Relaxed structures: BaPbTi2O6

In BaPbTi2O6, every Ti atom was replaced by Zr, Sn or Hf. Each began in the structure of BaPbTi2O6, and the atoms and the lattice relaxed within its symmetry.

BaPbTi2O6 (P4/mmm), unstable to distortion according to a learned potential, relaxed in PBE (ABINIT):
{"group": "P4/mmm", "cell": {"a": 3.993, "c": 7.974}, "sites": [["Ba", "1b", 0, 0, 0.5], ["O", "1c", 0.5, 0.5, 0], ["O", "1d", 0.5, 0.5, 0.5], ["O", "4i", 0, 0.5, 0.247], ["Pb", "1a", 0, 0, 0], ["Ti", "2h", 0.5, 0.5, 0.2467]]}

BaPbSn2O6 (P4/mmm), unstable to distortion according to a learned potential, relaxed in PBE (ABINIT):
{"group": "P4/mmm", "cell": {"a": 4.148, "c": 8.287}, "sites": [["Ba", "1b", 0, 0, 0.5], ["O", "1c", 0.5, 0.5, 0], ["O", "1d", 0.5, 0.5, 0.5], ["O", "4i", 0, 0.5, 0.2479], ["Pb", "1a", 0, 0, 0], ["Sn", "2h", 0.5, 0.5, 0.2476]]}

BaPbZr2O6 (P4/mmm), held on the lattice of BaPbTi2O6, relaxed in PBE (ABINIT):
{"group": "P4/mmm", "cell": {"a": 3.993, "c": 7.974}, "sites": [["Ba", "1b", 0, 0, 0.5], ["O", "1c", 0.5, 0.5, 0], ["O", "1d", 0.5, 0.5, 0.5], ["O", "4i", 0, 0.5, 0.2496], ["Pb", "1a", 0, 0, 0], ["Zr", "2h", 0.5, 0.5, 0.2482]]}
